Relaxed structures: NpB12

The amount of C in NpB12 was varied, by putting it in place of one B atom in cells of 52 and 13 atoms. In each cell the atoms and the lattice relaxed.

NpB12 (Fm-3m), spin-polarized, relaxed in HSE06 (our DFT code):
{"group": "Fm-3m", "cell": {"a": 7.436}, "sites": [["B", "48i", 0, 0.1694, 0.3306], ["Np", "4a", 0, 0, 0]]}

C substituting for B in NpB12 (Fm-3m), 2.08% C, spin-polarized, relaxed in PBEsol (our DFT code):
{"group": "Amm2", "cell": {"a": 7.384, "b": 10.492, "c": 10.429}, "sites": [["B", "2b", 0.5, 0, 0.168], ["B", "2b", 0.5, 0, 0.3293], ["B", "2b", 0.5, 0, 0.8246], ["B", "4d", 0, 0.0806, 0.2504], ["B", "4d", 0, 0.0808, 0.7491], ["B", "4d", 0, 0.2476, 0.5815], ["B", "4d", 0, 0.2491, 0.42], ["B", "4e", 0.5, 0.1673, 0.9988], ["B", "4e", 0.5, 0.1729, 0.4975], ["B", "8f", 0.1686, 0.166, 0.835], ["B", "8f", 0.1696, 0.1657, 0.1655], ["B", "8f", 0.1698, 0.1647, 0.3357], ["B", "8f", 0.1722, 0.1648, 0.6661], ["B", "8f", 0.3298, 0.0842, 0.0834], ["B", "8f", 0.3304, 0.0844, 0.9133], ["B", "8f", 0.3326, 0.0842, 0.4162], ["B", "8f", 0.34, 0.087, 0.5879], ["C", "2b", 0.5, 0, 0.67], ["Np", "2a", 0, 0, 0.5014], ["Np", "2a", 0, 0, 0.9999], ["Np", "4e", 0.5, 0.2492, 0.2499]]}

C substituting for B in NpB12 (Fm-3m), 8.33% C, spin-polarized, relaxed in PBEsol (our DFT code):
{"group": "Imm2", "cell": {"a": 5.26, "b": 7.305, "c": 5.145}, "sites": [["B", "2b", 0, 0.5, 0.3505], ["B", "4c", 0.1577, 0, 0.5085], ["B", "8e", 0.1688, 0.3287, 0.1697], ["B", "8e", 0.1733, 0.3391, 0.824], ["C", "2b", 0, 0.5, 0.6596], ["Np", "2a", 0, 0, 0.998]]}

C substituting for B in NpB12 (Fm-3m), 8.33% C, spin-polarized, relaxed in LDA (VASP) (doubtful):
{"group": "Imm2", "cell": {"a": 5.214, "b": 7.255, "c": 5.107}, "sites": [["B", "2b", 0, 0.5, 0.3505], ["B", "4c", 0.1578, 0, 0.5078], ["B", "8e", 0.169, 0.3287, 0.1698], ["B", "8e", 0.173, 0.3385, 0.8241], ["C", "2b", 0, 0.5, 0.66], ["Np", "2a", 0, 0, 0.9982]]}

C substituting for B in NpB12 (Fm-3m), 8.33% C, spin-polarized, relaxed in r2SCAN (our DFT code) (doubtful):
{"group": "Imm2", "cell": {"a": 5.32, "b": 7.369, "c": 5.195}, "sites": [["B", "2b", 0, 0.5, 0.3495], ["B", "4c", 0.1581, 0, 0.5101], ["B", "8e", 0.1682, 0.3282, 0.1692], ["B", "8e", 0.174, 0.3399, 0.8241], ["C", "2b", 0, 0.5, 0.6591], ["Np", "2a", 0, 0, 0.9981]]}

C substituting for B in NpB12 (Fm-3m), 8.33% C, spin-polarized, relaxed in HSE06 (our DFT code) (doubtful):
{"group": "Imm2", "cell": {"a": 5.307, "b": 7.348, "c": 5.179}, "sites": [["B", "2b", 0, 0.5, 0.3494], ["B", "4c", 0.1582, 0, 0.5111], ["B", "8e", 0.1678, 0.3278, 0.169], ["B", "8e", 0.174, 0.3405, 0.8237], ["C", "2b", 0, 0.5, 0.6595], ["Np", "2a", 0, 0, 0.9983]]}
